Relaxed structures: Co3Si

In Co3Si, one Si atom in 6 was replaced by Mg or Ag. All runs used one cell of 24 atoms, in which the atoms and the lattice relaxed.

Mg substituting for Si in Co3Si (P63/mmc), 1 in 6, spin-polarized, relaxed in r2SCAN:
{"group": "R32", "cell": {"a": 8.55, "c": 12.299}, "sites": [["Co", "9d", 0, 0.4932, 0], ["Co", "9e", 0, 0.8356, 0.5], ["Co", "18f", 0.0013, 0.8332, 0.171], ["Co", "18f", 0.0096, 0.5051, 0.3317], ["Mg", "3a", 0, 0, 0], ["Si", "6c", 0, 0, 0.3351], ["Si", "9e", 0, 0.3374, 0.5]]}

Mg substituting for Si in Co3Si (P63/mmc), 1 in 6, spin-polarized, relaxed in PBEsol:
{"group": "R32", "cell": {"a": 8.564, "c": 11.913}, "sites": [["Co", "9d", 0, 0.8349, 0], ["Co", "9e", 0, 0.4955, 0.5], ["Co", "18f", 0.0011, 0.8328, 0.6715], ["Co", "18f", 0.0077, 0.5045, 0.8317], ["Mg", "3b", 0, 0, 0.5], ["Si", "6c", 0, 0, 0.1645], ["Si", "9d", 0, 0.3375, 0]]}

Ag substituting for Si in Co3Si (P63/mmc), 1 in 6, spin-polarized, relaxed in r2SCAN:
{"group": "R32", "cell": {"a": 8.629, "c": 12.211}, "sites": [["Ag", "3b", 0, 0, 0.5], ["Co", "9d", 0, 0.8336, 0], ["Co", "9e", 0, 0.4911, 0.5], ["Co", "18f", 0.0022, 0.8334, 0.3266], ["Co", "18f", 0.0038, 0.5036, 0.8311], ["Si", "6c", 0, 0, 0.1591], ["Si", "9d", 0, 0.3324, 0]]}

Ag substituting for Si in Co3Si (P63/mmc), 1 in 6, spin-polarized, relaxed in PBEsol:
{"group": "R32", "cell": {"a": 8.579, "c": 11.959}, "sites": [["Ag", "3a", 0, 0, 0], ["Co", "9d", 0, 0.4961, 0], ["Co", "9e", 0, 0.8348, 0.5], ["Co", "18f", 0.0002, 0.8323, 0.1724], ["Co", "18f", 0.0071, 0.5036, 0.3312], ["Si", "6c", 0, 0, 0.3361], ["Si", "9e", 0, 0.3357, 0.5]]}
